Crystal record: Sc8AlGaN10 (R-3m)

Sc8AlGaN10 was built from Sc4GaN5 (R-3m; itself made from ScN by substitution) by replacing 50% of the Ga by Al in an ordered pattern. Its cell repeats the parent's along one axis only, so it is a superlattice, whose gap and energy can be far from those of a well-mixed alloy.

How was it computed?
The geometry is from PBE (Quantum ESPRESSO, 50 Ry cutoff) under symmetry constraints. Single-point runs followed with the hybrid HSEsol (VASP). Values from the machine-learned potential SevenNet-l3i5+D3(BJ) follow a separate relaxation.

Computing times, on virtual CPUs of a shared server
Method | k-points | One run
PBE (Quantum ESPRESSO) | 4×4×4 | 2.9 min on 6 CPUs
r2SCAN (VASP) | 4×4×4 | not given
HSEsol (VASP) | 2×2×2 | not given
SevenNet-l3i5+D3(BJ) | n/a | 1.5 s on 1 CPU
One run is the wall time to compute the 20-atom cell from scratch, at fixed geometry with those k-points, plus any analysis of its bands, orbitals and charges, which differs between methods.

What does the calculation predict?
Band gap (eV): PBE gives 0.27, HSEsol gives 1.03
Formation energy (eV/atom): PBE gives −1.617, SevenNet-l3i5+D3(BJ) gives −1.829
Volume per atom (Å³): PBE gives 11.02, SevenNet-l3i5+D3(BJ) gives 10.75
Bulk modulus (GPa): SevenNet-l3i5+D3(BJ) gives 210

What is known of its stability?
At 0 K, SevenNet-l3i5+D3(BJ) finds no imaginary vibration in a supercell of 80 atoms.

Where are the atoms?
Trigonal, R-3m (No. 166, hexagonal axes), with a = 3.159 Å, c = 76.507 Å
N 6c (0, 0, 0.2497), 6c (0, 0, 0.4511), 6c (0, 0, 0.0495), 6c (0, 0, 0.3490), 6c (0, 0, 0.1519)
Sc 6c (0, 0, 0.3999), 6c (0, 0, 0.1007), 6c (0, 0, 0.3010), 6c (0, 0, 0.1985)
Al 3b (0, 0, 1/2)
Ga 3a (0, 0, 0)

Sc has 6 N at 2.22 to 2.25 Å; Al has 6 N at 2.15 Å; Ga has 6 N at 2.18 Å.